Relaxed structures: FeAlSn

In FeAlSn, every Fe atom was replaced by Mn, Co or Ni. Each began in the structure of FeAlSn, and the atoms and the lattice relaxed within its symmetry.

FeAlSn (I4mm), spin-polarized, relaxed in r2SCAN (GPAW):
{"group": "I4mm", "cell": {"a": 3.31, "c": 8.481}, "sites": [["Al", "2a", 0, 0, 0.6538], ["Fe", "2a", 0, 0, 0.0142], ["Sn", "2a", 0, 0, 0.3433]]}

CoAlSn (I4mm), unstable to distortion according to a learned potential, relaxed in r2SCAN (GPAW):
{"group": "I4mm", "cell": {"a": 3.356, "c": 8.183}, "sites": [["Al", "2a", 0, 0, 0.6576], ["Co", "2a", 0, 0, 0.0111], ["Sn", "2a", 0, 0, 0.3425]]}

NiAlSn (I4mm), unstable to distortion according to a learned potential, relaxed in r2SCAN (GPAW):
{"group": "I4mm", "cell": {"a": 2.948, "c": 11.797}, "sites": [["Al", "2a", 0, 0, 0.6294], ["Ni", "2a", 0, 0, 0.0205], ["Sn", "2a", 0, 0, 0.3613]]}
